Crystal record: InLiMoO4 (Cm)

InLiMoO4 was modelled from KLiMoO4 (Cm; itself made from K2MoO4 by substitution) by replacing K by In.

VASP relaxed the cell in PBEsol, with PBE PAW potentials (Li_sv, O, Mo_sv, In_d), a 520 eV cutoff, Gaussian smearing of 0.02 eV. That geometry also served for the hybrid HSE06@PBE (GPAW). A copy was also relaxed with the machine-learned potential MACE-MPA-0.

Computing times, on virtual CPUs of a shared server
Method | k-points | One run
PBEsol (VASP) | 5×5×4 | not given
r2SCAN (VASP) | 5×5×4 | not given
HSE06@PBE (GPAW) | 3×3×2 | 5.6 min on 4 CPUs
MACE-MPA-0 | n/a | under 1 s on 1 CPU
One run is the wall time to compute the 14-atom cell from scratch, at fixed geometry with those k-points, plus any analysis of its bands, orbitals and charges, which differs between methods.

An atom moved by 1.1 Å as the cell relaxed, so its bonds may not be those that it was built with. The cell's proportions changed by 44% as it relaxed. A machine-learned potential finds that this structure, once disturbed, distorts and gains at least 21 meV per atom. In PBEsol, the valence edge lies off the points of symmetry and was only roughly located, which at times puts the hole mass 10% or more off.

Monoclinic, Cm (No. 8), with a = 14.540 Å, b = 6.088 Å, c = 5.901 Å, β = 106.3°
Li 2a (0.3724, 0, 0.209), 2a (0.9413, 0, 0.358)
O 4b (0.3818, 0.273, 0.060), 4b (0.1018, 0.239, 0.960), 2a (0.0756, 0, 0.369), 2a (0.9083, 0, 0.647), 2a (0.7220, 0, 0.719), 2a (0.2546, 0, 0.302)
In 2a (0.5544, 0, 0.674), 2a (0.2259, 0, 0.683)
Mo 2a (0.8474, 0, 0.865), 2a (0.1309, 0, 0.133)

Band gap (eV): PBEsol gives 2.39, HSE06@PBE gives 3.47
Formation energy (eV/atom): PBEsol gives −1.790
Volume per atom (Å³): PBEsol gives 17.90, MACE-MPA-0 gives 19.57
Harmonic-mean hole mass (m_e): PBEsol gives 1.11

In PBEsol the gap is nearly direct; the valence edge is mainly In s and O p; the conduction edge is mainly Mo d and O p.

At 0 K, MACE-MPA-0 finds it unstable, with imaginary vibration at the zone centre (down to 53i cm⁻¹).